Relaxed structures: HfTi3Si2C6

In HfTi3Si2C6, every Ti atom was replaced by Zr or Nb. Each began in the structure of HfTi3Si2C6, and the atoms and the lattice relaxed within its symmetry.

HfTi3Si2C6 (P3m1), relaxed in r2SCAN (VASP):
{"group": "P3m1", "cell": {"a": 3.287, "c": 16.194}, "sites": [["C", "1a", 0, 0, 0.2087], ["C", "1a", 0, 0, 0.5316], ["C", "1b", "1/3", "2/3", 0.3607], ["C", "1b", "1/3", "2/3", 0.8883], ["C", "1c", "2/3", "1/3", 0.0361], ["C", "1c", "2/3", "1/3", 0.7217], ["Hf", "1a", 0, 0, 0.6677], ["Si", "1a", 0, 0, 0.3266], ["Si", "1b", "1/3", "2/3", 0.0028], ["Ti", "1b", "1/3", "2/3", 0.4894], ["Ti", "1c", "2/3", "1/3", 0.1648], ["Ti", "1c", "2/3", "1/3", 0.8479]]}

HfZr3Si2C6 (P3m1), relaxed in PBEsol (VASP):
{"group": "P3m1", "cell": {"a": 3.403, "c": 16.864}, "sites": [["C", "1a", 0, 0, 0.2136], ["C", "1a", 0, 0, 0.5386], ["C", "1b", "1/3", "2/3", 0.3585], ["C", "1b", "1/3", "2/3", 0.892], ["C", "1c", "2/3", "1/3", 0.0313], ["C", "1c", "2/3", "1/3", 0.7157], ["Hf", "1a", 0, 0, 0.6679], ["Si", "1a", 0, 0, 0.3265], ["Si", "1b", "1/3", "2/3", 0.0009], ["Zr", "1b", "1/3", "2/3", 0.4915], ["Zr", "1c", "2/3", "1/3", 0.1639], ["Zr", "1c", "2/3", "1/3", 0.8458]]}

HfNb3Si2C6 (P3m1), relaxed in r2SCAN (VASP):
{"group": "P3m1", "cell": {"a": 3.306, "c": 16.719}, "sites": [["C", "1a", 0, 0, 0.2122], ["C", "1a", 0, 0, 0.5341], ["C", "1b", "1/3", "2/3", 0.3601], ["C", "1b", "1/3", "2/3", 0.8897], ["C", "1c", "2/3", "1/3", 0.0334], ["C", "1c", "2/3", "1/3", 0.7219], ["Hf", "1a", 0, 0, 0.6667], ["Nb", "1b", "1/3", "2/3", 0.4914], ["Nb", "1c", "2/3", "1/3", 0.1643], ["Nb", "1c", "2/3", "1/3", 0.8414], ["Si", "1a", 0, 0, 0.3278], ["Si", "1b", "1/3", "2/3", 0.0033]]}

HfNb3Si2C6 (P3m1), relaxed in PBEsol (VASP):
{"group": "P3m1", "cell": {"a": 3.285, "c": 16.684}, "sites": [["C", "1a", 0, 0, 0.2122], ["C", "1a", 0, 0, 0.534], ["C", "1b", "1/3", "2/3", 0.3603], ["C", "1b", "1/3", "2/3", 0.8899], ["C", "1c", "2/3", "1/3", 0.034], ["C", "1c", "2/3", "1/3", 0.7217], ["Hf", "1a", 0, 0, 0.6659], ["Nb", "1b", "1/3", "2/3", 0.4908], ["Nb", "1c", "2/3", "1/3", 0.1641], ["Nb", "1c", "2/3", "1/3", 0.841], ["Si", "1a", 0, 0, 0.3286], ["Si", "1b", "1/3", "2/3", 0.0038]]}

HfNb3Si2C6 (P3m1), held on the lattice of HfTi3Si2C6, relaxed in r2SCAN (VASP):
{"group": "P3m1", "cell": {"a": 3.287, "c": 16.194}, "sites": [["C", "1a", 0, 0, 0.2114], ["C", "1a", 0, 0, 0.5334], ["C", "1b", "1/3", "2/3", 0.3592], ["C", "1b", "1/3", "2/3", 0.8897], ["C", "1c", "2/3", "1/3", 0.0313], ["C", "1c", "2/3", "1/3", 0.722], ["Hf", "1a", 0, 0, 0.6673], ["Nb", "1b", "1/3", "2/3", 0.4916], ["Nb", "1c", "2/3", "1/3", 0.1638], ["Nb", "1c", "2/3", "1/3", 0.8437], ["Si", "1a", 0, 0, 0.328], ["Si", "1b", "1/3", "2/3", 0.0048]]}

HfNb3Si2C6 (P3m1), held on the lattice of HfTi3Si2C6, relaxed in PBEsol (VASP):
{"group": "P3m1", "cell": {"a": 3.271, "c": 16.111}, "sites": [["C", "1a", 0, 0, 0.2111], ["C", "1a", 0, 0, 0.5332], ["C", "1b", "1/3", "2/3", 0.3592], ["C", "1b", "1/3", "2/3", 0.8898], ["C", "1c", "2/3", "1/3", 0.0314], ["C", "1c", "2/3", "1/3", 0.7219], ["Hf", "1a", 0, 0, 0.6668], ["Nb", "1b", "1/3", "2/3", 0.4911], ["Nb", "1c", "2/3", "1/3", 0.1638], ["Nb", "1c", "2/3", "1/3", 0.8438], ["Si", "1a", 0, 0, 0.3288], ["Si", "1b", "1/3", "2/3", 0.0054]]}
